Relaxed structures: Li2MgCl4

In Li2MgCl4, a fraction x of the Li atoms was replaced by Na. Every composition used one cell of 7 atoms with 2 of these sites, and the atoms and the lattice relaxed.

Li2MgCl4 (Cmmm), relaxed in r2SCAN (our DFT code):
{"group": "Cmmm", "cell": {"a": 7.278, "b": 10.348, "c": 3.629}, "sites": [["Cl", "4g", 0.2362, 0.5, 0], ["Cl", "4j", 0, 0.2597, 0.5], ["Li", "4e", 0.25, 0.25, 0], ["Mg", "2c", 0, 0.5, 0.5]]}

Li2MgCl4 (Cmmm), relaxed in r2SCAN+D3(BJ) (our DFT code):
{"group": "Cmmm", "cell": {"a": 7.18, "b": 10.23, "c": 3.601}, "sites": [["Cl", "4g", 0.2394, 0.5, 0], ["Cl", "4j", 0, 0.2578, 0.5], ["Li", "4e", 0.25, 0.25, 0], ["Mg", "2c", 0, 0.5, 0.5]]}

NaLiMgCl4 (P2/m), relaxed in PBEsol (our DFT code):
{"group": "P2/m", "cell": {"a": 6.283, "b": 3.681, "c": 6.862, "beta": 109.0}, "sites": [["Cl", "2m", 0.2639, 0, 0.2865], ["Cl", "2n", 0.2508, 0.5, 0.7162], ["Li", "1c", 0, 0, 0.5], ["Mg", "1h", 0.5, 0.5, 0.5], ["Na", "1d", 0.5, 0, 0]]}

NaLiMgCl4 (P2/m), relaxed in r2SCAN+D3(BJ) (our DFT code):
{"group": "P2/m", "cell": {"a": 6.267, "b": 3.676, "c": 6.752, "beta": 109.26}, "sites": [["Cl", "2m", 0.2618, 0, 0.2815], ["Cl", "2n", 0.2503, 0.5, 0.7195], ["Li", "1c", 0, 0, 0.5], ["Mg", "1h", 0.5, 0.5, 0.5], ["Na", "1d", 0.5, 0, 0]]}

NaLiMgCl4 (P2/m), relaxed in SCAN+rVV10 (VASP):
{"group": "P2/m", "cell": {"a": 6.267, "b": 3.663, "c": 6.723, "beta": 109.44}, "sites": [["Cl", "2m", 0.2615, 0, 0.28], ["Cl", "2n", 0.2515, 0.5, 0.7194], ["Li", "1c", 0, 0, 0.5], ["Mg", "1h", 0.5, 0.5, 0.5], ["Na", "1d", 0.5, 0, 0]]}

Na2MgCl4 (Cmmm), relaxed in r2SCAN (our DFT code):
{"group": "Cmmm", "cell": {"a": 8.028, "b": 11.098, "c": 3.778}, "sites": [["Cl", "4g", 0.213, 0.5, 0], ["Cl", "4j", 0, 0.2743, 0.5], ["Mg", "2c", 0, 0.5, 0.5], ["Na", "4e", 0.25, 0.25, 0]]}

Na2MgCl4 (Cmmm), relaxed in PBEsol (our DFT code):
{"group": "Cmmm", "cell": {"a": 8.068, "b": 11.105, "c": 3.76}, "sites": [["Cl", "4g", 0.2112, 0.5, 0], ["Cl", "4j", 0, 0.2754, 0.5], ["Mg", "2c", 0, 0.5, 0.5], ["Na", "4e", 0.25, 0.25, 0]]}

Na2MgCl4 (Cmmm), relaxed in r2SCAN+D3(BJ) (our DFT code):
{"group": "Cmmm", "cell": {"a": 7.907, "b": 10.979, "c": 3.754}, "sites": [["Cl", "4g", 0.2165, 0.5, 0], ["Cl", "4j", 0, 0.2724, 0.5], ["Mg", "2c", 0, 0.5, 0.5], ["Na", "4e", 0.25, 0.25, 0]]}
